Relaxed structures: Ba2MnO3

One point defect at a time was put into Ba2MnO3: Mn vacancy; Ba vacancy (site 1 of 2); O interstitial. The perfect cell has 24 atoms. Its lattice was held, and the atoms relaxed.

A neutral Mn vacancy in Ba2MnO3 (C2/c), 24-atom cell, spin-polarized, not the ground state, relaxed in PBE:
23
Lattice="-5.948 0 -0.0154 -2.974 5.7845 -0.0077 0.7449 0 -12.6809" pbc="T T T"
Ba -5.152 4.755 -12.503
O -2.585 4.538 -11.654
Ba -5.32 1.164 -10.968
O -2.462 1.089 -10.881
O -5.38 3.911 -9.744
Ba -2.266 3.399 -9.531
Mn -5.346 5.741 -9.317
O -1.08 1.045 -8.308
O -6.861 5.662 -8.08
Mn -2.753 5.737 -7.233
Ba -5.645 3.388 -6.972
O -3.012 3.826 -6.758
Ba -2.707 1.225 -6.066
O -5.607 1.055 -5.621
O -5.635 4.783 -4.726
Ba -2.803 4.5 -4.17
O -2.496 1.836 -3.507
Mn -5.684 5.736 -3.066
Ba -5.741 2.111 -2.883
O -4.638 4.428 -2.21
O -4.109 0.208 -1.899
Ba -3.033 2.657 -0.669
O -6.524 2.362 -0.436

A neutral Ba vacancy (site 1 of 2) in Ba2MnO3 (C2/c), 24-atom cell, spin-polarized, not the ground state, relaxed in PBE:
23
Lattice="-5.948 0 -0.0154 -2.974 5.7845 -0.0077 0.7449 0 -12.6809" pbc="T T T"
Ba -5.43 4.567 -12.43
O -2.24 4.665 -11.972
O -2.49 1.032 -10.87
Ba -5.279 1.183 -10.494
Ba -2.342 3.363 -9.685
O -5.014 3.76 -9.66
Mn -5.243 5.664 -9.298
O -7.071 5.609 -8.379
O -1.026 1.086 -8.253
Mn -2.8 5.687 -7.292
Ba -5.801 3.419 -6.817
O -2.726 3.883 -6.696
Ba -2.835 1.287 -6.005
O -5.643 0.98 -5.793
O -5.506 4.922 -4.696
Ba -2.795 4.689 -4.083
O -2.855 1.837 -3.501
Mn -2.756 0.026 -3.011
O -4.427 4.852 -1.925
O -7.284 5.707 -1.846
Ba -3.512 2.439 -1.005
Mn -0.166 0.168 -0.87
O -6.045 1.999 -0.253

A neutral O interstitial in Ba2MnO3 (C2/c), 24-atom cell, spin-polarized, not the ground state, relaxed in PBE:
25
Lattice="-5.948 0 -0.0154 -2.974 5.7845 -0.0077 0.7449 0 -12.6809" pbc="T T T"
Ba -5.457 4.698 -12.452
O -2.294 4.755 -11.926
O -2.548 1.126 -10.898
Ba -5.711 1.252 -10.489
O -5.146 4.18 -9.974
Ba -2.744 3.405 -9.584
Mn -2.842 0.025 -9.288
O -1.068 0.655 -8.274
O -4.042 1.392 -8.282
O -7.016 4.724 -8.29
Mn -5.243 0.025 -7.276
Ba -5.341 3.405 -6.98
O -2.939 4.18 -6.59
Ba -2.373 1.252 -6.076
O -5.536 1.126 -5.666
O -5.79 4.755 -4.638
Ba -2.628 4.698 -4.112
O -2.329 2.101 -3.422
Ba -5.689 2.488 -3.195
Mn -2.669 0.16 -3.021
O -4.415 0.288 -1.942
O -4.415 4.683 -1.942
Mn -0.212 0.16 -0.847
Ba -3.141 2.488 -0.688
O -6.5 2.101 -0.461
